Relaxed structures: IrIn6Se2S

In IrIn6Se2S, one Se atom in 6 (5-fold site) was replaced by Br or Te. All runs used one cell of 30 atoms, in which the atoms and the lattice relaxed.

Br substituting for Se (5-fold site) in IrIn6Se2S (P1), 1 in 6, relaxed in PBEsol:
30
Lattice="4.5234 -2.9995 -7.0394 -5.3221 2.8465 -6.9214 9.9762 5.9437 -0.1185" pbc="T T T"
Ir 6.993 4.847 -12.95
In 4.808 4.774 -11.489
In 4.237 0.738 -11.166
In 7.748 6.634 -11.242
In 7.751 3.269 -11.025
In 1.159 3.272 -10.864
S 10.149 2.911 -10.068
Se 0.255 0.826 -9.996
S 3.621 2.908 -10.022
Se 6.807 4.973 -8.974
Br 3.514 -0.728 -8.716
Se 0.363 4.828 -8.688
In 9.072 5.954 -7.669
In 6.187 0.096 -7.602
In -2.55 3.326 -7.532
In 10.821 3.436 -7.538
In 4.528 3.618 -7.525
In 2.606 5.737 -7.424
In 4.583 8.381 -7.333
In 7.875 3.125 -7.08
In 1.185 2.725 -6.919
Ir -1.061 1.961 -5.864
Ir 5.88 2.034 -5.918
In 3.443 1.931 -5.019
In -3.209 1.769 -4.446
In -0.055 0.311 -4.153
In 6.417 3.665 -3.96
S 2.406 0.143 -3.337
Se 2.329 3.834 -3.293
Se 9.018 4.008 -3.102

Br substituting for Se (5-fold site) in IrIn6Se2S (P1), 1 in 6, relaxed in r2SCAN:
30
Lattice="4.5962 -3.0154 -7.0847 -5.412 2.8278 -6.9543 10.1801 6.0062 -0.1046" pbc="T T T"
Ir 7.114 4.87 -13.018
In 4.961 4.766 -11.502
In 7.901 6.683 -11.342
In 4.341 0.726 -11.22
In 7.92 3.28 -11.112
In 1.197 3.275 -10.916
Se 0.212 0.803 -10.074
S 3.701 2.909 -10.104
Se 6.971 4.987 -9.014
Br 3.58 -0.691 -8.735
Se 0.496 4.81 -8.687
In 9.211 6.031 -7.688
In 6.329 0.113 -7.625
In 4.65 3.659 -7.565
In -2.678 3.283 -7.497
In 10.936 3.411 -7.539
In 2.732 5.782 -7.467
In 4.653 8.442 -7.314
In 7.98 3.16 -7.109
In 1.172 2.696 -6.901
Ir -1.09 1.953 -5.859
Ir 5.986 2.059 -5.943
In 3.507 1.952 -5.125
In -3.176 1.76 -4.352
In -0.009 0.286 -4.205
In 6.542 3.694 -3.992
S 2.459 0.149 -3.404
Se 2.39 3.862 -3.333
Se 9.181 4.047 -3.194
S 5.741 5.946 -3.047

Te substituting for Se (5-fold site) in IrIn6Se2S (P1), 1 in 6, relaxed in PBEsol:
30
Lattice="4.3699 -3.0114 -6.971 -5.374 2.8717 -7.0111 9.8472 5.9411 0.0328" pbc="T T T"
Ir 6.541 4.821 -12.846
In 4.32 4.67 -11.52
In 7.228 6.623 -11.091
In 4.054 0.649 -11.008
In 0.977 3.252 -10.904
In 7.403 3.313 -10.906
Se 0.02 0.789 -10.292
S 3.346 2.833 -9.897
Se 6.539 5.066 -8.787
Te 3.264 -0.879 -8.531
In 8.96 5.996 -7.654
In 10.654 3.436 -7.534
In -2.159 3.565 -7.523
In 2.419 5.808 -7.451
In 5.943 0.021 -7.448
In 4.309 3.559 -7.413
In 1.31 2.773 -7.016
In 7.696 3.15 -7.046
In 4.424 8.563 -6.948
Ir -0.866 1.94 -5.92
Ir 5.729 2.034 -5.827
In -3.26 1.824 -4.929
In 3.413 1.848 -4.656
In -0.213 0.374 -3.933
In 6.238 3.731 -3.925
Se 2.278 3.856 -3.166
S 5.526 6.041 -3.162
S 2.271 0.084 -3.088
Se 8.782 3.911 -2.978
Se 5.524 2.017 -1.769

Te substituting for Se (5-fold site) in IrIn6Se2S (P1), 1 in 6, relaxed in r2SCAN:
30
Lattice="4.5389 -3.0095 -7.0497 -5.4492 2.8454 -6.9965 10.1458 5.9985 -0.0449" pbc="T T T"
Ir 6.809 4.855 -12.946
In 4.7 4.715 -11.455
In 7.604 6.678 -11.229
In 4.305 0.615 -11.063
In 1.129 3.232 -11.011
In 7.794 3.348 -11.048
Se 0.13 0.786 -10.362
S 3.548 2.835 -10.036
Se 6.88 5.105 -8.915
Te 3.586 -0.982 -8.56
In 9.269 6.064 -7.76
In 6.216 0.066 -7.56
In 10.857 3.421 -7.599
In 4.36 3.52 -7.463
In -2.009 3.669 -7.543
In 2.555 5.84 -7.483
In 7.842 3.192 -7.133
In 1.349 2.76 -6.997
In 4.57 8.508 -6.903
Ir -0.847 1.943 -5.923
Ir 5.877 2.061 -5.913
In -3.295 1.863 -5.04
In 3.587 1.86 -4.679
In 6.44 3.778 -4.041
In -0.194 0.351 -3.943
S 5.768 6.104 -3.277
S 2.368 0.098 -3.177
Se 2.408 3.9 -3.241
Se 9.007 3.942 -3.088
Se 5.755 2.005 -1.84
